Relaxed structures: RbAgF3

The crystal structure of RbAgF3 was changed from Pm-3m to Cmmm or I4/mcm. The composition was held, and the atoms and the lattice relaxed within each structure's symmetry.

RbAgF3 (Pm-3m), started as Pm-3m, relaxed in PBE (SIESTA):
{"group": "Pm-3m", "cell": {"a": 4.448}, "sites": [["Ag", "1b", 0.5, 0.5, 0.5], ["F", "3c", 0, 0.5, 0.5], ["Rb", "1a", 0, 0, 0]]}
